LaZrCo2Sn2 (P-3m1)

LaZrCo2Sn2 was built from LaZrNi2Ge2 (P-3m1) by replacing Ni by Co, then replacing Ge by Sn.

How was it computed?
The geometry is from r2SCAN (our DFT code, 500 eV cutoff) under symmetry constraints. Values from the hybrid HSE06 (our DFT code) and PBEsol (our DFT code) follow a separate relaxation.

Computing times, on virtual CPUs of a shared Intel Xeon server
Method | k-points | One run
r2SCAN (our DFT code) | 11×11×6 | 3.4 min on 1 CPU
PBEsol (our DFT code) | 11×11×6 | 1.8 min on 1 CPU
r2SCAN (our DFT code, second run) | 11×11×6 | 2 min on 1 CPU
HSE06 (our DFT code) | 9×9×5 | 2 min on 6 CPUs
RPA@r2SCAN (VASP) | n/a | not given
One run is the wall time to compute the 6-atom cell from scratch, at fixed geometry with those k-points, plus any analysis of its bands, orbitals and charges, which differs between methods. The RPA's time for a cell covers about twenty starts of its program, on the primitive cell and several k-meshes, which count as one run.

The properties listed below are for a state with no moment on Co. HSE06 tends to make a metal's bands too wide and its moments too large, so a GGA is often nearer to measurement. The density of states is a broadened average over interpolated bands, and can be 20% or more from the value at the Fermi level itself.

What does the calculation predict?
Property | r2SCAN | HSE06 | PBEsol
Formation energy (eV/atom) | −0.480 | −0.380 | −0.559
Volume per atom (Å³) | 21.11 | 20.84 | 20.46
Bulk modulus (GPa) | n/a | n/a | 100
Density of states at E_F (states/eV per atom) | 0.56 | 0.49 | 0.58
Shear modulus (GPa) | n/a | n/a | 57
Debye temperature from elasticity (K) | n/a | n/a | 325

It has no band gap in r2SCAN. It has none in HSE06 either.

What is known of its stability?
At 0 K, r2SCAN finds no imaginary vibration at the zone centre. The RPA's numerical error is about 5 meV per atom in a crystal with a clear gap and 15 in one without, or at times three times that, so it doesn't resolve smaller differences. Its formation energies count from magnetic elements whose own energies can be 0.1 to 0.2 eV per atom off. In RPA@r2SCAN (VASP), at the r2SCAN geometry, this crystal's formation energy from the elements is −0.548 eV/atom.

Where are the atoms?
The crystal is trigonal (P-3m1). Its primitive cell in JSON:
{"lattice_angstrom": [[4.3597, 0.0, 0.0], [-2.1799, 3.7756, 0.0], [0.0, 0.0, 7.6944]], "species": ["Co", "Co", "Sn", "Sn", "Zr", "La"], "fractional": [[0.3333, 0.6667, 0.3917], [0.6667, 0.3333, 0.6083], [0.3333, 0.6667, 0.7295], [0.6667, 0.3333, 0.2705], [0.0, 0.0, 0.5], [0.0, 0.0, 0.0]]}